Li2CdCoF7 (Ima2)

The starting structure is that of Na2MgAlF7 (Ima2), with Al replaced by Co, Na replaced by Li, and Mg replaced by Cd.

VASP relaxed the atoms and the lattice in PBE+U, with PBE PAW potentials (Li_sv, F, Co, Cd), a 520 eV cutoff, Gaussian smearing of 0.05 eV, U = 3.32 eV on Co d and 5×5×5 k-points along the computed cell's own vectors. r2SCAN was run once at that geometry, with no U, from the same starting spins. The spins are collinear and spin–orbit coupling is left out, so no moment has an orbital part. An atom's moment is the part within a sphere round it, so the atoms' moments needn't add up to the cell's. In a test, such moments on V to Ni lay typically 0.2 to 0.4 μB from measured ordered moments. In a test, a search of spin orders like the one below ended with antiparallel spins for three in four known antiferromagnets, and with parallel ones for seven in eight ferromagnets.

Computing times, on virtual CPUs of a shared server
Method | k-points | Work | Runs | Total CPU time
PBE+U (VASP) | 5×5×5 | 1 cell of 22 atoms, relaxed | 14 | 13 h
r2SCAN (VASP) | 5×5×5 | 1 cell of 22 atoms, fixed geometry | 1 | 2.9 h
A total includes any relaxation, mostly from another method's geometry, and further runs for band edges, spin states, other properties or references, whose cells and meshes can differ.

A machine-learned potential finds that the relaxed structure, once disturbed, distorts and gains about 9 meV per atom or more. The atoms moved far, or the cell changed much in shape, as it relaxed. So its bonds may not be those of the starting structure. The PBE+U formation energy is against the pure elements, each relaxed by the same method but with no U on Co. It includes the fitted corrections of Wang et al. (2021) that the Materials Project uses: −0.462 eV for each F and −1.638 eV for each Co. In a test on known compounds, such values lay typically 0.05 eV per atom from measured enthalpies, and over 0.18 in one case of ten. It doesn't show whether the crystal is stable against other compounds.

The crystal is orthorhombic (Ima2). Its 22-atom cell in fractional coordinates:
a, b, c = 7.562, 7.562, 7.562 Å; α, β, γ = 83.85°, 129.06°, 118.49°
Li 0.8831 0.9605 0.4226
Li 0.5379 0.4605 0.5774
Li 0.034 0.034 0
Li 0.034 0.534 0.5
F 0.5908 0.9438 0.3864
F 0.5574 0.2045 0.6136
F 0.5574 0.4438 0.853
F 0.5908 0.7045 0.147
F 0.2332 0.5883 0.4028
F 0.1855 0.8304 0.5972
F 0.1855 0.0883 0.8551
F 0.2332 0.3304 0.1449
F 0.9476 0.6281 0.8194
F 0.8087 0.1281 0.1806
F 0.6738 0.3825 0.2625
F 0.1199 0.4113 0.7375
F 0.1199 0.8825 0.2087
F 0.6738 0.9113 0.7913
Co 0.4068 0.4068 0
Co 0.4068 0.9068 0.5
Cd 0.8999 0.3846 0.0153
Cd 0.3694 0.8846 0.9847

Spin moments in μB, in the same order of atoms:
PBE+U: 0.00 0.00 0.00 0.00 −0.08 −0.08 0.08 0.08 −0.06 −0.06 0.06 0.06 0.00 0.00 0.17 0.17 −0.17 −0.17 3.27 −3.27 0.00 0.00
r2SCAN: 0.00 0.00 0.00 0.00 −0.09 −0.09 0.09 0.09 −0.06 −0.06 0.06 0.06 0.00 0.00 0.18 0.18 −0.18 −0.18 3.24 −3.24 0.00 0.00

Property | Method and value
Net spin moment of the 22-atom cell | PBE+U gives 0.00 μB, r2SCAN gives 0.00 μB
Formation energy | PBE+U gives −2.604 eV/atom
Volume | PBE+U gives 12.87 Å³ per atom

In PBE+U the state given has antiparallel spins that cancel, and a gap at the computed k-points. Its spins started with sizes of 4 μB on Co. The crystal was first relaxed from a start with parallel spins, and one other pattern of signs was then tried at that geometry. That lay 2 meV per atom of Co below the first state, so it was relaxed in its turn and is the one given. The first had parallel spins, with a net moment of 8.00 μB for this cell. So small a difference leaves the true order open. The same was done from low starting moments on Co, which ended 40 meV per atom higher, with no moment on Co. The relaxation kept the symmetry of the atoms and their starting spins. Any distortions of under 0.02 Å were then averaged out.